Relaxed structures: Co2Pd6Ni

Biaxial strain was applied to Co2Pd6Ni in the (001) plane. Positive strain is tensile. Indices refer to the conventional cell of the ordered crystal (Fmmm). On the tetragonal axes of the simpler crystal in which Co and Ni aren't told apart, (001) is of the type {110}. The atoms and the rest of the lattice relaxed, so that the only stress is the imposed one.

Co2Pd6Ni (Fmmm), -1.5% biaxial strain in the (001) plane, spin-polarized, relaxed in r2SCAN (VASP):
{"group": "Fmmm", "cell": {"a": 3.779, "b": 11.067, "c": 11.753}, "sites": [["Co", "8i", 0, 0, 0.3334], ["Ni", "4a", 0, 0, 0], ["Pd", "8h", 0, 0.1577, 0.5], ["Pd", "16m", 0, 0.1575, 0.1667]]}

Co2Pd6Ni (Fmmm), -1.5% biaxial strain in the (001) plane, spin-polarized, relaxed in PBEsol (VASP):
{"group": "Fmmm", "cell": {"a": 3.741, "b": 10.885, "c": 11.61}, "sites": [["Co", "8i", 0, 0, 0.3287], ["Ni", "4a", 0, 0, 0], ["Pd", "8h", 0, 0.1568, 0.5], ["Pd", "16m", 0, 0.1579, 0.1661]]}

Co2Pd6Ni (Fmmm), -0.75% biaxial strain in the (001) plane, spin-polarized, relaxed in r2SCAN (VASP):
{"group": "Fmmm", "cell": {"a": 3.807, "b": 11.151, "c": 11.643}, "sites": [["Co", "8i", 0, 0, 0.3336], ["Ni", "4a", 0, 0, 0], ["Pd", "8h", 0, 0.1577, 0.5], ["Pd", "16m", 0, 0.1575, 0.1668]]}

Co2Pd6Ni (Fmmm), -0.75% biaxial strain in the (001) plane, spin-polarized, relaxed in PBEsol (VASP):
{"group": "Fmmm", "cell": {"a": 3.77, "b": 10.968, "c": 11.509}, "sites": [["Co", "8i", 0, 0, 0.3289], ["Ni", "4a", 0, 0, 0], ["Pd", "8h", 0, 0.1568, 0.5], ["Pd", "16m", 0, 0.1579, 0.1662]]}

Co2Pd6Ni (Fmmm), +0.75% biaxial strain in the (001) plane, spin-polarized, relaxed in r2SCAN (VASP):
{"group": "Fmmm", "cell": {"a": 3.865, "b": 11.319, "c": 11.423}, "sites": [["Co", "8i", 0, 0, 0.334], ["Ni", "4a", 0, 0, 0], ["Pd", "8h", 0, 0.1577, 0.5], ["Pd", "16m", 0, 0.1576, 0.1669]]}

Co2Pd6Ni (Fmmm), +0.75% biaxial strain in the (001) plane, spin-polarized, relaxed in PBEsol (VASP):
{"group": "Fmmm", "cell": {"a": 3.827, "b": 11.133, "c": 11.306}, "sites": [["Co", "8i", 0, 0, 0.3292], ["Ni", "4a", 0, 0, 0], ["Pd", "8h", 0, 0.1567, 0.5], ["Pd", "16m", 0, 0.158, 0.1663]]}

Co2Pd6Ni (Fmmm), +1.5% biaxial strain in the (001) plane, spin-polarized, relaxed in r2SCAN (VASP):
{"group": "Fmmm", "cell": {"a": 3.894, "b": 11.314, "c": 11.404}, "sites": [["Co", "8h", 0, 0.1658, 0.5], ["Ni", "4a", 0, 0, 0], ["Pd", "8i", 0, 0, 0.3422], ["Pd", "16m", 0, 0.167, 0.1576]]}

Co2Pd6Ni (Fmmm), +1.5% biaxial strain in the (001) plane, spin-polarized, relaxed in PBEsol (VASP):
{"group": "Fmmm", "cell": {"a": 3.855, "b": 11.204, "c": 11.216}, "sites": [["Co", "8h", 0, 0.1707, 0.5], ["Ni", "4a", 0, 0, 0], ["Pd", "8i", 0, 0, 0.3433], ["Pd", "16m", 0, 0.1663, 0.158]]}

Co2Pd6Ni (Fmmm), +1.5% biaxial strain in the (001) plane, other dimensions held, spin-polarized, relaxed in r2SCAN (VASP):
{"group": "Fmmm", "cell": {"a": 3.894, "b": 11.404, "c": 11.533}, "sites": [["Co", "8i", 0, 0, 0.3341], ["Ni", "4a", 0, 0, 0], ["Pd", "8h", 0, 0.1574, 0.5], ["Pd", "16m", 0, 0.1574, 0.1669]]}

Co2Pd6Ni (Fmmm), +1.5% biaxial strain in the (001) plane, other dimensions held, spin-polarized, relaxed in PBEsol (VASP):
{"group": "Fmmm", "cell": {"a": 3.855, "b": 11.216, "c": 11.408}, "sites": [["Co", "8i", 0, 0, 0.3288], ["Ni", "4a", 0, 0, 0], ["Pd", "8h", 0, 0.1565, 0.5], ["Pd", "16m", 0, 0.1578, 0.1662]]}
